Crystal record: MgPb2SnSe3S (Pm)

MgPb2SnSe3S was modelled from MgPb2SnTe4 (P2/m) by replacing Te by S, then replacing 75% of the S by Se in an ordered pattern.

Method
The geometry is from r2SCAN (our DFT code, 500 eV cutoff) under symmetry constraints. Values from the hybrid HSE06 (our DFT code), PBEsol (our DFT code) and the machine-learned potential MACE-MPA-0 follow a separate relaxation.

Computing times, on virtual CPUs of a shared AMD EPYC server
Method | k-points | One run
r2SCAN (our DFT code) | 4×7×4 | 98 s on 1 CPU
PBEsol (our DFT code) | 4×7×4 | 66 s on 1 CPU
SCAN (VASP) | 4×7×4 | not given
HSE06 (our DFT code) | 2×4×2 | 90 s on 1 CPU
MACE-MPA-0 | n/a | under 1 s on 1 CPU
One run is the wall time to compute the 8-atom cell from scratch, at fixed geometry with those k-points, plus any analysis of its bands, orbitals and charges, which differs between methods. Semilocal runs correct the energies, forces and stresses of HSE06 (our DFT code) for a coarse k-mesh, and a single run's time leaves them out.

Spin-orbit coupling is left out of the properties listed below, though the crystal holds Pb. The formation energy's elemental references include the S8 molecule. The HSE06 k-mesh is coarse, which can put its gap about 0.1 eV off.

Structure
The crystal is monoclinic (Pm). Its primitive cell in extended XYZ format, in Å:
8
Lattice="7.2295 0 0.0633 0 4.1864 0 -2.3325 0 6.9538" pbc="T T T"
Mg 5.916 2.093 3.326
Sn 2.567 0 3.488
Se 0.026 0 5.183
Se 1.113 2.093 1.901
Se 3.796 2.093 5.128
S 4.974 0 2.098
Pb 7.203 0 0.136
Pb 1.222 2.093 6.871

Mg has 2 S at 2.60 and 4 Se at 2.78 to 3.14 Å; Sn has 1 S at 2.78 and 5 Se at 2.93 to 3.05 Å.

Properties
Property | r2SCAN | HSE06 | PBEsol | MACE-MPA-0
Band gap (eV) | 0.12 | 0.26 | 0.00 | n/a
Formation energy (eV/atom) | −0.775 | −0.708 | −0.672 | −0.667
Volume per atom (Å³) | 26.38 | 26.41 | 25.32 | 26.94
Bulk modulus (GPa) | n/a | n/a | 51 | 36
Shear modulus (GPa) | n/a | n/a | 27 | 14
Debye temperature from elasticity (K) | n/a | n/a | 226 | 165

BLYP in the program VASP has no result, as its relaxation didn't settle in 14 steps.

Stability
At 0 K, r2SCAN finds no imaginary vibration at the zone centre.